Computed properties of CaScZn2Ge2 (P-3m1)

This crystal was modelled from CaScCu2Ge2 (P-3m1) by replacing Cu by Zn.

Structure relaxed by r2SCAN in the program VASP. Relaxed separately: PBEsol (GPAW) and the machine-learned potential MACE-MPA-0.

Computing times, on virtual CPUs of a shared Intel Xeon server
Method | k-points | One run
r2SCAN (VASP) | 11×11×6 | not given
PBEsol (GPAW) | 11×11×6 | 6.6 min on 2 CPUs
r2SCAN-L (VASP) | 11×11×6 | not given
MACE-MPA-0 | n/a | under 1 s on 1 CPU
One run is the wall time to compute the 6-atom cell from scratch, at fixed geometry with those k-points, plus any analysis of its bands, orbitals and charges, which differs between methods.

The density of states is a broadened average over interpolated bands, and can be 20% or more from the value at the Fermi level itself.

The crystal is trigonal (P-3m1). Its primitive cell in POSCAR format:
CaScZn2Ge2
1.0
4.1776 0 0
-2.0888 3.6179 0
0 0 7.8265
Ca Sc Zn Ge
1 1 2 2
Direct
0 0 0
0 0 0.5
0.3333 0.6667 0.2975
0.6667 0.3333 0.7025
0.3333 0.6667 0.738
0.6667 0.3333 0.262

At 0 K, MACE-MPA-0 finds no imaginary vibration in a supercell of 24 atoms.

Property | r2SCAN | PBEsol | MACE-MPA-0
Formation energy (eV/atom) | −0.586 | −0.548 | −0.514
Volume per atom (Å³) | 19.72 | 19.00 | 19.87
Bulk modulus (GPa) | n/a | n/a | 62
Density of states at E_F (states/eV per atom) | 0.34 | 0.36 | n/a

It has no band gap in r2SCAN.